Co2NiMn (I4/mmm)

This crystal was built from Co2NiAl (I4/mmm) by replacing Al by Mn.

How was it computed?
Structure relaxed by PBE in the program Quantum ESPRESSO. Also run on that structure: rSCAN (VASP). Relaxed separately: the machine-learned potential SevenNet-0.

Computing times, on virtual CPUs of a shared server
Method | k-points | One run
PBE (Quantum ESPRESSO) | 15×15×15 | 4.2 min on 16 CPUs
rSCAN (VASP) | 15×15×15 | not given
SevenNet-0 | n/a | under 1 s on 1 CPU
One run is the wall time to compute the 4-atom cell from scratch, at fixed geometry with those k-points, plus any analysis of its bands, orbitals and charges, which differs between methods.

The density of states is a broadened average over interpolated bands, and can be 20% or more from the value at the Fermi level itself. The formation energy's elemental references include antiferromagnetic fcc Mn. The Fermi velocity is from interpolated bands, which at times puts it 10 to 20% too low. Bulk Co2NiMn was computed with parallel spins. At its relaxed geometry under PBE, the lower of two antiparallel starts ends within 15 meV per magnetic atom, so the true order is left open.

Where are the atoms?
The crystal is tetragonal (I4/mmm). Its primitive cell in POSCAR format:
Co2NiMn
1.0
-1.7616 1.7616 3.6783
1.7616 -1.7616 3.6783
1.7616 1.7616 -3.6783
Mn Co Ni
1 2 1
Direct
0 0 0
0.75 0.25 0.5
0.25 0.75 0.5
0.5 0.5 0

What does the calculation predict?
Property | PBE | SevenNet-0 | rSCAN
Formation energy (eV/atom) | 0.069 | 0.008 | n/a
Spin moment per atom (μB) | 1.75 | n/a | 2.00
Volume per atom (Å³) | 11.41 | 10.99 | n/a
Bulk modulus (GPa) | n/a | 101 | n/a
Density of states at E_F (states/eV per atom) | 1.35 | n/a | 0.79
Mean Fermi velocity (10⁵ m/s) | 2.1 | n/a | 2.8

It has no band gap in PBE, and the states at the Fermi level are mainly Co d and Mn d. In GPAW, PBE gives a density of states at E_F of 1.59 states/eV per atom.

What is known of its stability?
At 0 K, SevenNet-0 finds no imaginary vibration in a supercell of 32 atoms. In PBE it is unstable against its elements.